Relaxed structures: LiCo6P4

Biaxial strain was applied to LiCo6P4 in the (10-10) plane. Positive strain is tensile. The atoms and the rest of the lattice relaxed, so that the only stress is the imposed one.

LiCo6P4 (P-6m2), relaxed in revTPSS (VASP):
{"group": "P-6m2", "cell": {"a": 6.468, "c": 3.295}, "sites": [["Co", "3j", 0.5356, 0.0712, 0], ["Co", "3k", 0.2009, 0.4018, 0.5], ["Li", "1a", 0, 0, 0], ["P", "1c", "1/3", "2/3", 0], ["P", "3k", 0.3672, 0.1836, 0.5]]}

LiCo6P4 (P-6m2), +1.5% biaxial strain in the (10-10) plane, relaxed in PBE (VASP):
{"group": "Amm2", "cell": {"a": 3.38, "b": 6.633, "c": 11.2}, "sites": [["Co", "2a", 0, 0, 0.4642], ["Co", "2b", 0.5, 0, 0.8002], ["Co", "4d", 0, 0.1957, 0.2677], ["Co", "4e", 0.5, 0.1991, 0.6009], ["Li", "2a", 0, 0, 0.9995], ["P", "2a", 0, 0, 0.667], ["P", "2b", 0.5, 0, 0.1828], ["P", "4e", 0.5, 0.2243, 0.4079]]}

LiCo6P4 (P-6m2), +3% biaxial strain in the (10-10) plane, relaxed in PBE (VASP):
{"group": "Amm2", "cell": {"a": 3.43, "b": 6.731, "c": 11.088}, "sites": [["Co", "2a", 0, 0, 0.4645], ["Co", "2b", 0.5, 0, 0.8004], ["Co", "4d", 0, 0.1955, 0.2673], ["Co", "4e", 0.5, 0.1985, 0.6017], ["Li", "2a", 0, 0, 0.9992], ["P", "2a", 0, 0, 0.6673], ["P", "2b", 0.5, 0, 0.1824], ["P", "4e", 0.5, 0.2238, 0.4074]]}

LiCo6P4 (P-6m2), +4.5% biaxial strain in the (10-10) plane, relaxed in PBE (VASP):
{"group": "Amm2", "cell": {"a": 3.48, "b": 6.829, "c": 10.981}, "sites": [["Co", "2a", 0, 0, 0.4647], ["Co", "2b", 0.5, 0, 0.8007], ["Co", "4d", 0, 0.1953, 0.2669], ["Co", "4e", 0.5, 0.1981, 0.6024], ["Li", "2a", 0, 0, 0.9993], ["P", "2a", 0, 0, 0.6678], ["P", "2b", 0.5, 0, 0.1822], ["P", "4e", 0.5, 0.2234, 0.4067]]}

LiCo6P4 (P-6m2), +4.5% biaxial strain in the (10-10) plane, relaxed in revTPSS (VASP):
{"group": "Amm2", "cell": {"a": 3.443, "b": 6.759, "c": 10.875}, "sites": [["Co", "2a", 0, 0, 0.4646], ["Co", "2b", 0.5, 0, 0.8004], ["Co", "4d", 0, 0.196, 0.2665], ["Co", "4e", 0.5, 0.1957, 0.6031], ["Li", "2a", 0, 0, 0.9988], ["P", "2a", 0, 0, 0.6681], ["P", "2b", 0.5, 0, 0.1823], ["P", "4e", 0.5, 0.2225, 0.4067]]}

LiCo6P4 (P-6m2), +4.5% biaxial strain in the (10-10) plane, other dimensions held, relaxed in PBE (VASP):
{"group": "Amm2", "cell": {"a": 3.48, "b": 6.829, "c": 11.318}, "sites": [["Co", "2a", 0, 0, 0.4644], ["Co", "2b", 0.5, 0, 0.7992], ["Co", "4d", 0, 0.1951, 0.2679], ["Co", "4e", 0.5, 0.1981, 0.6016], ["Li", "2a", 0, 0, 0.9992], ["P", "2a", 0, 0, 0.6669], ["P", "2b", 0.5, 0, 0.183], ["P", "4e", 0.5, 0.2239, 0.4075]]}
